Relaxed structures: In2O3

Films of In2O3 with (0001) faces were cut to different thicknesses. Each has the bulk's composition, and bare surfaces. The in-plane lattice was held at the bulk's, and all atoms relaxed.

The (0001) surface of In2O3 (R-3c), 4.8 Å film, relaxed in r2SCAN:
10
Lattice="5.5072 0 0 -2.7536 4.7693 0 0 0 17.1441" pbc="T T F"
In 0 3.18 6.982
O 3.733 0.107 7.351
O 0.98 1.483 7.351
O 3.548 3.18 7.351
In 0 0 8.572
In 2.754 1.59 8.572
O 1.774 0.107 9.793
O 4.528 1.483 9.793
O 1.959 3.18 9.793
In 0 3.18 10.162

The (0001) surface of In2O3 (R-3c), 4.8 Å film, relaxed in r2SCAN+D4:
10
Lattice="5.4979 0 0 -2.7489 4.7613 0 0 0 17.1441" pbc="T T F"
In 0 3.174 6.98
O 3.728 0.108 7.35
O 0.979 1.479 7.35
O 3.541 3.174 7.35
In 0 0 8.572
In 2.749 1.587 8.572
O 1.77 0.108 9.794
O 4.519 1.479 9.794
O 1.957 3.174 9.794
In 0 3.174 10.164

The (0001) surface of In2O3 (R-3c), 7.3 Å film, relaxed in r2SCAN:
15
Lattice="5.5072 0 0 -2.7536 4.7693 0 0 0 19.5667" pbc="T T F"
O 3.817 0.087 7.335
O 0.921 1.42 7.335
In 0 3.18 7.32
O 3.523 3.262 7.335
In 2.754 1.59 8.3
In 0 0 8.663
O 1.889 0.092 9.783
O 4.483 1.59 9.783
O 1.889 3.087 9.783
In 0 3.18 10.903
In 2.754 1.59 11.267
In 0 0 12.247
O 0.921 1.759 12.232
O -1.69 3.092 12.232
O 0.769 4.687 12.232

The (0001) surface of In2O3 (R-3c), 7.3 Å film, relaxed in r2SCAN+D4:
15
Lattice="5.4979 0 0 -2.7489 4.7613 0 0 0 19.5667" pbc="T T F"
O 3.812 0.088 7.336
O 0.92 1.416 7.336
In 0 3.174 7.319
O 3.516 3.257 7.336
In 2.749 1.587 8.302
In 0 0 8.666
O 1.886 0.092 9.783
O 4.475 1.587 9.783
O 1.886 3.082 9.783
In 0 3.174 10.901
In 2.749 1.587 11.265
In 0 0 12.248
O 0.92 1.758 12.231
O -1.686 3.086 12.231
O 0.767 4.679 12.231

The (0001) surface of In2O3 (R-3c), 9.7 Å film, relaxed in r2SCAN:
20
Lattice="5.5072 0 0 -2.7536 4.7693 0 0 0 21.9894" pbc="T T F"
In 0 3.18 7.238
O 3.84 0.072 7.32
O 0.896 1.408 7.32
O 3.525 3.29 7.32
In 2.754 1.59 8.231
In 0 0 8.717
O 1.935 0.118 9.739
O 4.437 1.617 9.739
O 1.888 3.034 9.739
In 0 3.18 10.739
In 2.754 1.59 11.25
O 0.865 1.735 12.251
O -1.684 3.152 12.251
O 0.818 4.651 12.251
In 0 0 13.272
In 0 3.18 13.758
O -0.772 1.48 14.669
O 1.858 3.361 14.669
O -1.086 4.698 14.669
In 2.754 1.59 14.751

The (0001) surface of In2O3 (R-3c), 9.7 Å film, relaxed in r2SCAN+D4:
20
Lattice="5.4979 0 0 -2.7489 4.7613 0 0 0 21.9894" pbc="T T F"
In 0 3.174 7.242
O 3.835 0.072 7.325
O 0.894 1.404 7.325
O 3.518 3.285 7.325
In 2.749 1.587 8.236
In 0 0 8.724
O 1.932 0.118 9.742
O 4.43 1.614 9.742
O 1.885 3.03 9.742
In 0 3.174 10.739
In 2.749 1.587 11.25
O 0.864 1.732 12.247
O -1.681 3.148 12.247
O 0.817 4.643 12.247
In 0 0 13.265
In 0 3.174 13.754
O -0.769 1.476 14.664
In 2.749 1.587 14.747
O 1.855 3.357 14.664
O -1.086 4.689 14.664
